Crystal record: Pt5S4Se6 (P3m1)

The starting structure is that of PtSe2 (P-3m1), with 2/5 of the Se replaced by S in one ordered arrangement.

How was it computed?
Our DFT code relaxed the cell in r2SCAN+D3(BJ), with our DFT code's soft PAW datasets, plane waves to 500 eV, Gaussian smearing of 0.1 eV. A copy was also relaxed with rVV10 (our DFT code) and the machine-learned potential PET-MAD-S 1.6+D3(BJ).

Computing times, on virtual CPUs of a shared AMD EPYC server
Method | k-points | One run
r2SCAN+D3(BJ) (our DFT code) | 10×10×1 | 91 s on 1 CPU
r2SCAN+D3(BJ) (VASP) | 10×10×1 | not given
rVV10 (our DFT code) | 10×10×1 | 53 s on 1 CPU
r2SCAN+rVV10 (VASP) | 10×10×1 | not given
MVS (VASP) | 10×10×1 | not given
HSE06+D3(BJ) (our DFT code) | 4×4×1 | 58 s on 2 CPUs
HSE06+D3(BJ) (VASP) | 4×4×1 | not given
PET-MAD-S 1.6+D3(BJ) | n/a | under 1 s on 1 CPU
One run is the wall time to compute the 15-atom cell from scratch, at fixed geometry with those k-points, plus any analysis of its bands, orbitals and charges, which differs between methods. Semilocal runs correct the energies, forces and stresses of HSE06+D3(BJ) (our DFT code) and HSE06+D3(BJ) (VASP) for a coarse k-mesh, and a single run's time leaves them out.

The formation energy's elemental references include the S8 molecule. The density of states is a broadened average over interpolated bands, and can be 20% or more from the value at the Fermi level itself.

Where are the atoms?
The crystal is trigonal (P3m1). Its primitive cell in fractional coordinates:
a, b, c = 3.656, 3.656, 25.879 Å; α, β, γ = 90°, 90°, 120°
S 0.3333 0.6667 0.747
S 0.3333 0.6667 0.5499
S 0.3333 0.6667 0.3527
S 0.3333 0.6667 0.1557
Se 0.6667 0.3333 0.844
Se 0.3333 0.6667 0.9527
Se 0.6667 0.3333 0.6467
Se 0.6667 0.3333 0.4495
Se 0.6667 0.3333 0.2524
Se 0.6667 0.3333 0.0558
Pt 0 0 0.0044
Pt 0 0 0.7931
Pt 0 0 0.5959
Pt 0 0 0.3987
Pt 0 0 0.2017

What does the calculation predict?
Formation energy (eV/atom): r2SCAN+D3(BJ) gives −0.464, rVV10 gives −0.389, PET-MAD-S 1.6+D3(BJ) gives −0.484
Bulk modulus (GPa): rVV10 gives 53, PET-MAD-S 1.6+D3(BJ) gives 48
Density of states within 0.4 eV of E_F (states/eV per atom): rVV10 gives 0.24
Shear modulus (GPa): rVV10 gives 33, PET-MAD-S 1.6+D3(BJ) gives 29

The tight-binding model GFN1-xTB has no result, as it relaxes the crystal to another structure.

What is known of its stability?
At 0 K, rVV10 finds no imaginary vibration at the zone centre.